Crystal record: V3Pt5C2 (P4/mbm)

The starting structure is that of Ti3Co5B2 (P4/mbm), with Ti replaced by V, B replaced by C, and Co replaced by Pt.

VASP relaxed the atoms and the lattice in PBE, with PBE PAW potentials (C, V_pv, Pt), a 520 eV cutoff, Gaussian smearing of 0.1 eV and 3×3×10 k-points along the computed cell's own vectors. The spins are collinear and spin–orbit coupling is left out, so no moment has an orbital part. An atom's moment is the part within a sphere round it, so the atoms' moments needn't add up to the cell's. In a test, a search of spin orders like the one below ended with antiparallel spins for three in four known antiferromagnets, and with parallel ones for seven in eight ferromagnets.

Computing times, on virtual CPUs of a shared server
Method | k-points | Work | Runs | Total CPU time
PBE (VASP) | 3×3×10 | 1 cell of 20 atoms, relaxed | 4 | 3.2 h
A total includes any relaxation, mostly from another method's geometry, and further runs for band edges, spin states, other properties or references, whose cells and meshes can differ.

A machine-learned potential finds that the relaxed structure, once disturbed, distorts and gains about 142 meV per atom or more. The atoms moved far, or the cell changed much in shape, as it relaxed. So its bonds may not be those of the starting structure. The PBE formation energy is against the pure elements, each relaxed by the same method, and has no fitted corrections. In a test on known compounds, such values lay typically 0.05 eV per atom from measured enthalpies, and over 0.18 in one case of ten.

Net spin moment of the 20-atom cell: PBE gives 0.14 μB
Formation energy: PBE gives 0.168 eV/atom
Volume: PBE gives 13.56 Å³ per atom

In PBE the state given has no atom with a moment of 0.1 μB or more, and no gap or one of under 0.1 eV. Its spins started with sizes of 2.5 μB on V. The crystal was first relaxed from a start with parallel spins, and two other patterns of signs were then tried at that geometry. The first state is the one given. The nearest other had no atom with a moment of 0.1 μB or more, with a net moment of 0.11 μB for this cell, and lay within 1 meV per atom of V of it, above or below. So small a difference leaves the true order open. The relaxation kept the symmetry of the atoms and their starting spins. Any distortions of under 0.02 Å were then averaged out.

As the formation energy is positive, the crystal is unstable against its elements in this method.

The crystal is tetragonal (P4/mbm). Its 20-atom cell in fractional coordinates:
a, b, c = 9.939, 9.939, 2.746 Å; α, β, γ = 90°, 90°, 90°
C 0.1171 0.6171 0
C 0.3829 0.1171 0
C 0.6171 0.8829 0
C 0.8829 0.3829 0
V 0 0 0
V 0.5 0.5 0
V 0.2529 0.7529 0
V 0.2471 0.2529 0
V 0.7529 0.7471 0
V 0.7471 0.2471 0
Pt 0 0.5 0.5
Pt 0.5 0 0.5
Pt 0.2194 0.9881 0.5
Pt 0.0119 0.2194 0.5
Pt 0.9881 0.7806 0.5
Pt 0.7806 0.0119 0.5
Pt 0.7194 0.5119 0.5
Pt 0.2806 0.4881 0.5
Pt 0.4881 0.7194 0.5
Pt 0.5119 0.2806 0.5

Spin moments in μB, in the same order of atoms:
PBE: 0.00 0.00 0.00 0.00 0.00 0.00 0.03 0.03 0.03 0.03 0.00 0.00 0.00 0.00 0.00 0.00 0.00 0.00 0.00 0.00